Crystal record: Zr5As4 (P63/mcm)

This crystal was modelled from Zr5Sb4 (P63/mcm) by replacing Sb by As.

r2SCAN: meta-GGA DFT (VASP), gave the structure
PBEsol: plane-wave DFT (VASP), relaxed for itself
PET-MAD-S 1.6: machine-learned potential, relaxed for itself

Computing times, on virtual CPUs of a shared Intel Xeon server
Method | k-points | One run
r2SCAN (VASP) | 4×4×5 | 2.7 min on 4 CPUs
PBEsol (VASP) | 4×4×5 | 2.3 min on 2 CPUs
rSCAN (VASP) | 4×4×5 | 7.5 min on 2 CPUs
PET-MAD-S 1.6 | n/a | under 1 s on 1 CPU
One run is the wall time to compute the 18-atom cell from scratch, at fixed geometry with those k-points, plus any analysis of its bands, orbitals and charges, which differs between methods.

The density of states is a broadened average over interpolated bands, and can be 20% or more from the value at the Fermi level itself.

The crystal is hexagonal (P63/mcm). Its primitive cell in extended XYZ format, in Å:
18
Lattice="0 -7.174 4.1419 0 7.174 4.1419 -5.7157 0 0" pbc="T T T"
Zr -4.287 0 2.265
Zr -1.429 0 6.018
Zr -4.287 -5.212 3.009
Zr -1.429 1.962 1.133
Zr -2.858 2.391 4.142
Zr -2.858 -2.391 4.142
Zr -4.287 5.212 3.009
Zr 0 2.391 4.142
Zr -1.429 -1.962 1.133
Zr 0 -2.391 4.142
As -2.858 0 0
As -4.287 0 5.024
As -4.287 -2.823 1.63
As 0 0 0
As -1.429 -4.351 2.512
As -1.429 0 3.26
As -4.287 2.823 1.63
As -1.429 4.351 2.512

Property | Method and value
Formation energy (eV/atom) | r2SCAN gives −1.124, PBEsol gives −1.090, PET-MAD-S 1.6 gives −1.155
Volume per atom (Å³) | r2SCAN gives 18.87, PBEsol gives 18.32, PET-MAD-S 1.6 gives 18.98
Bulk modulus (GPa) | PET-MAD-S 1.6 gives 123
Density of states within 0.4 eV of E_F (states/eV per atom) | r2SCAN gives 0.52, PBEsol gives 0.53

It has no band gap in r2SCAN, and the states at the Fermi level are mainly Zr d.

At 0 K, PET-MAD-S 1.6 finds no imaginary vibration in a supercell of 36 atoms.